Computed properties of BaAuGe2 (R-3m)

This crystal was built from BaPdGe2 (R-3m) by replacing Pd by Au.

How was it computed?
Our DFT code relaxed the cell in r2SCAN, with our DFT code's soft PAW datasets, plane waves to 500 eV, Gaussian smearing of 0.1 eV. A copy was also relaxed with PBEsol (our DFT code).

Computing times, on virtual CPUs of a shared Intel Xeon server
Method | k-points | One run
r2SCAN (our DFT code) | 10×10×10 | 93 s on 1 CPU
PBEsol (our DFT code) | 10×10×10 | 70 s on 1 CPU
MGGAC (VASP) | 10×10×10 | not given
MS2 (VASP) | 10×10×10 | not given
HSE06 (our DFT code) | 8×8×8 | 60 s on 6 CPUs
One run is the wall time to compute the 4-atom cell from scratch, at fixed geometry with those k-points, plus any analysis of its bands, orbitals and charges, which differs between methods.

The plasma energy is the unscreened one, from the bands' slopes on the Fermi surface, which was sampled on a fine grid of its own, and not on the k-mesh. It is not the plasmon's energy, which is shifted by transitions between bands. Among metals that have been measured, Drude fits to optical data mostly come within 10% of such values for simple and noble metals. They are up to about 40% lower for transition metals and their compounds, and lower still for strongly correlated ones. The mean over directions is a root mean square. Spin-orbit coupling can matter with Au: in tests on metals with 5d elements, it lowered the plasma energy by 5% typically and 17% at most. The resistivity is only the part that phonons cause in a perfect, ordered crystal, by the Boltzmann equation with harmonic phonons and no thermal expansion. In tests, half of 74 compounds measured 1.1 to 2 times r2SCAN's value, or 1.2 to 2.1 times PBEsol's, in part from their defects. A quarter measured more, carbides often several times as much, and a few about a third less than was computed. Spin-orbit coupling is left out, and can matter with Au: in tests with Ta, W, Re, Ir and Pt, leaving it out put the resistivity 4 to 36% low. The mean over directions is the inverse of the mean conductivity, and is near a polycrystal's value.

Where are the atoms?
data_BaAuGe2
_symmetry_space_group_name_H-M 'R-3m'
_symmetry_Int_Tables_number 166
_cell_length_a 4.345
_cell_length_b 4.345
_cell_length_c 18.185
_cell_angle_alpha 90
_cell_angle_beta 90
_cell_angle_gamma 120
loop_
_atom_site_label
_atom_site_fract_x
_atom_site_fract_y
_atom_site_fract_z
Ge1 0 0 0.2148
Au1 0 0 0.5
Ba1 0 0 0

What is known of its stability?
At 0 K, r2SCAN finds no imaginary vibration in a supercell of 256 atoms.

What does the calculation predict?
Property | r2SCAN | PBEsol
Formation energy (eV/atom) | −0.481 | −0.515
Volume per atom (Å³) | 24.78 | 24.00
Resistivity from phonons at 300 K (mean over directions), in μΩ cm | 32.0 | 26.7
Drude plasma energy (mean over directions), in eV | 4.05 | 4.23

It has no band gap in r2SCAN. It has none in HSE06 either.